Computed properties of Mg5S2Se2Te (Imm2)

This crystal was modelled from Cd5S2Se2Te (Imm2; itself made from CdS by substitution) by replacing Cd by Mg.

The geometry is from PBEsol (VASP, 450 eV cutoff) under symmetry constraints. Values from the machine-learned potential SevenNet-l3i5 follow a separate relaxation.

Computing times, on virtual CPUs of a shared server
Method | k-points | One run
PBEsol (VASP) | 7×7×7 | 3.7 min on 1 CPU
SevenNet-l3i5 | n/a | under 1 s on 1 CPU
One run is the wall time to compute the 10-atom cell from scratch, at fixed geometry with those k-points, plus any analysis of its bands, orbitals and charges, which differs between methods.

In a related crystal, the harmonic-mean hole mass still moved on a denser k-mesh. Spin-orbit coupling is left out of the properties listed below, though the crystal holds Te. The formation energy's elemental references include the S8 molecule.

Property | PBEsol | SevenNet-l3i5
Band gap (eV) | 1.77 | n/a
Formation energy (eV/atom) | −1.197 | −1.224
Volume per atom (Å³) | 25.82 | 26.54
Bulk modulus (GPa) | n/a | 45
Harmonic-mean electron mass (m_e) | 0.202 | n/a
Harmonic-mean hole mass (m_e) | 0.54 | n/a

In PBEsol the gap is direct; the valence edge is mainly Te p; the conduction edge is mainly Mg s, S s and Se s.

At 0 K, SevenNet-l3i5 finds no imaginary vibration in a supercell of 80 atoms.

The crystal is orthorhombic (Imm2). Its primitive cell in fractional coordinates:
a, b, c = 4.186, 5.832, 11.17 Å; α, β, γ = 74.87°, 100.8°, 90°
S 0.7942 0.9571 0.5885
S 0.2058 0.5455 0.4115
Se 0.6084 0.143 0.2167
Se 0.3916 0.3598 0.7833
Mg 0.2954 0.7267 0.5908
Mg 0.7046 0.3175 0.4092
Mg 0.1121 0.8854 0.2241
Mg 0.5 0.4516 0
Mg 0.8879 0.1095 0.7759
Te 0 0.754 0